Relaxed structures: ZnSiP2

Films of ZnSiP2 with (11-20) faces were cut to different thicknesses. Each has the bulk's composition, and bare surfaces. Indices refer to the conventional cell of the ordered crystal (P3m1). The in-plane lattice was held at the bulk's, and all atoms relaxed.

The (11-20) surface of ZnSiP2 (P3m1), 3.7 Å film, relaxed in PBEsol (GPAW):
8
Lattice="6.2145 0 0 0 6.4904 0 0 0 14.8731" pbc="T T F"
P 0.915 3.335 6.098
P 3.987 5.348 6.621
Si 2.842 3.506 7.036
Zn 0.036 5.119 7.263
Zn 0.036 1.874 7.61
Si 2.842 0.261 7.837
P 3.987 2.102 8.252
P 0.915 0.089 8.776

The (11-20) surface of ZnSiP2 (P3m1), 5.6 Å film, relaxed in PBEsol (GPAW):
12
Lattice="6.2145 0 0 0 6.4904 0 0 0 16.7463" pbc="T T F"
P 0.896 3.091 6.215
P 3.878 5.479 6.421
Zn 6.153 5.099 6.84
Si 2.837 3.6 6.967
P 0.89 0.041 8.373
P 3.987 2.163 8.373
Zn 0.233 2.275 8.373
Si 3.133 6.417 8.373
Si 2.837 3.6 9.779
Zn 6.153 5.099 9.907
P 3.878 5.479 10.325
P 0.896 3.091 10.532

The (11-20) surface of ZnSiP2 (P3m1), 7.5 Å film, relaxed in PBEsol (GPAW):
16
Lattice="6.2145 0 0 0 6.4904 0 0 0 18.6194" pbc="T T F"
P 0.873 3.112 6.033
P 3.915 5.426 6.602
Si 2.742 3.575 6.946
Zn -0.001 5.029 6.966
Zn 0.187 2.242 8.139
P 3.943 2.201 8.318
Si 3.062 0.013 8.394
P 0.84 0.037 8.461
P 0.84 3.282 10.158
Si 3.062 3.258 10.226
P 3.943 5.446 10.301
Zn 0.187 5.487 10.48
Si 2.742 0.33 11.674
Zn -0.001 1.784 11.654
P 3.915 2.181 12.017
P 0.873 6.357 12.587
